Orthorhombic MoFe4BSi from first principles

The starting structure is that of MoMn4SiC (Cmc21), with Mn replaced by Fe, and C replaced by B.

VASP relaxed the atoms and the lattice in PBE, with PBE PAW potentials (B, Si, Fe_pv, Mo_pv), a 520 eV cutoff, Gaussian smearing of 0.1 eV and 4×4×4 k-points along the computed cell's own vectors. The spins are collinear and spin–orbit coupling is left out, so no moment has an orbital part. An atom's moment is the part within a sphere round it, so the atoms' moments needn't add up to the cell's. In a test, such moments on V to Ni lay typically 0.2 to 0.4 μB from measured ordered moments.

Computing times, on virtual CPUs of a shared Intel Xeon server
Method | k-points | Work | Runs | Total CPU time
PBE (VASP) | 4×4×4 | 1 cell of 28 atoms, relaxed | 6 | 6.2 h
A total includes any relaxation, mostly from another method's geometry, and further runs for band edges, spin states, other properties or references, whose cells and meshes can differ.

The PBE formation energy is against the pure elements, each relaxed by the same method, and has no fitted corrections. In a test on known compounds, such values lay typically 0.05 eV per atom from measured enthalpies, and over 0.18 in one case of ten. It doesn't show whether the crystal is stable against other compounds.

The crystal is orthorhombic, Cmc21 (No. 36), with a = 10.290 Å, b = 7.951 Å, c = 7.600 Å. These and the sites are of the conventional cell, and the computed one has 28 atoms.

Element | Site | Position | Spin moment in PBE (μB)
B | 4a | 0, 0.1902, 0.6375 | −0.05
B | 4a | 0, 0.1948, 0.0483 | −0.12
Si | 8b | 0.2493, 0.0843, 0.3316 | −0.04
Fe | 8b | 0.3738, 0.3215, 0.3405 | 1.19
Fe | 8b | 0.1285, 0.0018, 0.5859 | 1.33
Fe | 4a | 0, 0.5532, 0.3164 | 2.38
Fe | 4a | 0, 0.1353, 0.3311 | 2.34
Fe | 8b | 0.1502, 0.3389, 0.1484 | 2.04
Mo | 8b | 0.3510, 0.1560, 0.0185 | −0.15

Property | Method and value
Net spin moment of the 28-atom cell | PBE gives 26.16 μB
Formation energy | PBE gives −0.252 eV/atom
Volume | PBE gives 11.10 Å³ per atom

In PBE the state given has parallel spins, and no gap or one of under 0.1 eV. Its spins started with sizes of 3 μB on Fe. The crystal was relaxed from a start with parallel spins. No other order was tried, so the true one is left open. The relaxation kept the symmetry of the atoms and their starting spins. Any distortions of under 0.02 Å were then averaged out.